Relaxed structures: ThAu2Al2

The amount of La in ThAu2Al2 was varied, by putting it in place of one Th atom in cells of 50 and 20 atoms. In each cell the atoms and the lattice relaxed.

ThAu2Al2 (P4/nmm), relaxed in r2SCAN+D3(BJ)-ATM:
{"group": "P4/nmm", "origin": 2, "cell": {"a": 4.382, "c": 10.382}, "sites": [["Al", "2b", 0.25, 0.75, 0.5], ["Al", "2c", 0.25, 0.25, 0.8694], ["Au", "2a", 0.25, 0.75, 0], ["Au", "2c", 0.25, 0.25, 0.6296], ["Th", "2c", 0.25, 0.25, 0.2472]]}

La substituting for Th in ThAu2Al2 (P4/nmm), 10% La, relaxed in r2SCAN:
{"group": "P4", "cell": {"a": 9.85, "c": 10.406}, "sites": [["Al", "1a", 0, 0, 0.1286], ["Al", "1b", 0.5, 0.5, 0.8698], ["Al", "2c", 0, 0.5, 0.499], ["Al", "4d", 0.1, 0.7003, 0.8701], ["Al", "4d", 0.1, 0.2005, 0.5001], ["Al", "4d", 0.2003, 0.4016, 0.1305], ["Al", "4d", 0.3007, 0.5999, 0.4995], ["Au", "1a", 0, 0, 0.3698], ["Au", "1b", 0.5, 0.5, 0.6297], ["Au", "2c", 0, 0.5, 0], ["Au", "4d", 0.1008, 0.6982, 0.629], ["Au", "4d", 0.1009, 0.2021, 0.0019], ["Au", "4d", 0.2001, 0.4004, 0.3702], ["Au", "4d", 0.3005, 0.6005, 0.9998], ["La", "1a", 0, 0, 0.753], ["Th", "1b", 0.5, 0.5, 0.2468], ["Th", "4d", 0.1, 0.701, 0.2472], ["Th", "4d", 0.2, 0.4, 0.7529]]}

La substituting for Th in ThAu2Al2 (P4/nmm), 10% La, relaxed in PBEsol:
{"group": "P4", "cell": {"a": 9.796, "c": 10.322}, "sites": [["Al", "1a", 0, 0, 0.1287], ["Al", "1b", 0.5, 0.5, 0.8697], ["Al", "2c", 0, 0.5, 0.499], ["Al", "4d", 0.0998, 0.7007, 0.8698], ["Al", "4d", 0.0999, 0.2003, 0.5002], ["Al", "4d", 0.2003, 0.4018, 0.1306], ["Al", "4d", 0.3007, 0.5998, 0.4994], ["Au", "1a", 0, 0, 0.3697], ["Au", "1b", 0.5, 0.5, 0.6298], ["Au", "2c", 0, 0.5, 0.9997], ["Au", "4d", 0.1009, 0.6982, 0.629], ["Au", "4d", 0.101, 0.2021, 0.0021], ["Au", "4d", 0.2001, 0.4002, 0.3703], ["Au", "4d", 0.3005, 0.6008, 0.9997], ["La", "1a", 0, 0, 0.7523], ["Th", "1b", 0.5, 0.5, 0.2472], ["Th", "4d", 0.1, 0.7009, 0.2476], ["Th", "4d", 0.2, 0.4002, 0.7525]]}

La substituting for Th in ThAu2Al2 (P4/nmm), 10% La, relaxed in r2SCAN+D3(BJ)-ATM:
{"group": "P4", "cell": {"a": 9.817, "c": 10.375}, "sites": [["Al", "1a", 0, 0, 0.1287], ["Al", "1b", 0.5, 0.5, 0.8697], ["Al", "2c", 0, 0.5, 0.499], ["Al", "4d", 0.0999, 0.7003, 0.8699], ["Al", "4d", 0.1, 0.2004, 0.5001], ["Al", "4d", 0.2002, 0.4015, 0.1306], ["Al", "4d", 0.3007, 0.5999, 0.4995], ["Au", "1a", 0, 0, 0.3697], ["Au", "1b", 0.5, 0.5, 0.6298], ["Au", "2c", 0, 0.5, 0], ["Au", "4d", 0.1008, 0.6983, 0.6291], ["Au", "4d", 0.1009, 0.2021, 0.0018], ["Au", "4d", 0.2001, 0.4003, 0.3701], ["Au", "4d", 0.3005, 0.6005, 0.9999], ["La", "1a", 0, 0, 0.7528], ["Th", "1b", 0.5, 0.5, 0.247], ["Th", "4d", 0.1, 0.701, 0.2474], ["Th", "4d", 0.2, 0.4, 0.7527]]}

La substituting for Th in ThAu2Al2 (P4/nmm), 25% La, relaxed in r2SCAN:
{"group": "I4mm", "cell": {"a": 6.243, "c": 20.816}, "sites": [["Al", "2a", 0, 0, 0.3138], ["Al", "2a", 0, 0, 0.8165], ["Al", "4b", 0, 0.5, 0.185], ["Al", "8c", 0.2476, 0.2476, 0.4994], ["Au", "2a", 0, 0, 0.4337], ["Au", "2a", 0, 0, 0.9362], ["Au", "4b", 0, 0.5, 0.0642], ["Au", "8c", 0.2477, 0.2477, 0.7509], ["La", "2a", 0, 0, 0.1269], ["Th", "2a", 0, 0, 0.6268], ["Th", "4b", 0, 0.5, 0.3731]]}

La substituting for Th in ThAu2Al2 (P4/nmm), 25% La, relaxed in PBEsol:
{"group": "I4mm", "cell": {"a": 6.205, "c": 20.66}, "sites": [["Al", "2a", 0, 0, 0.3139], ["Al", "2a", 0, 0, 0.8166], ["Al", "4b", 0, 0.5, 0.1848], ["Al", "8c", 0.248, 0.248, 0.4995], ["Au", "2a", 0, 0, 0.4338], ["Au", "2a", 0, 0, 0.9361], ["Au", "4b", 0, 0.5, 0.0643], ["Au", "8c", 0.2477, 0.2477, 0.7509], ["La", "2a", 0, 0, 0.1265], ["Th", "2a", 0, 0, 0.6266], ["Th", "4b", 0, 0.5, 0.3733]]}

La substituting for Th in ThAu2Al2 (P4/nmm), 25% La, relaxed in r2SCAN+D3(BJ)-ATM:
{"group": "I4mm", "cell": {"a": 6.222, "c": 20.753}, "sites": [["Al", "2a", 0, 0, 0.3139], ["Al", "2a", 0, 0, 0.8165], ["Al", "4b", 0, 0.5, 0.185], ["Al", "8c", 0.2478, 0.2478, 0.4995], ["Au", "2a", 0, 0, 0.4337], ["Au", "2a", 0, 0, 0.9361], ["Au", "4b", 0, 0.5, 0.0643], ["Au", "8c", 0.2478, 0.2478, 0.7509], ["La", "2a", 0, 0, 0.1268], ["Th", "2a", 0, 0, 0.6268], ["Th", "4b", 0, 0.5, 0.3732]]}
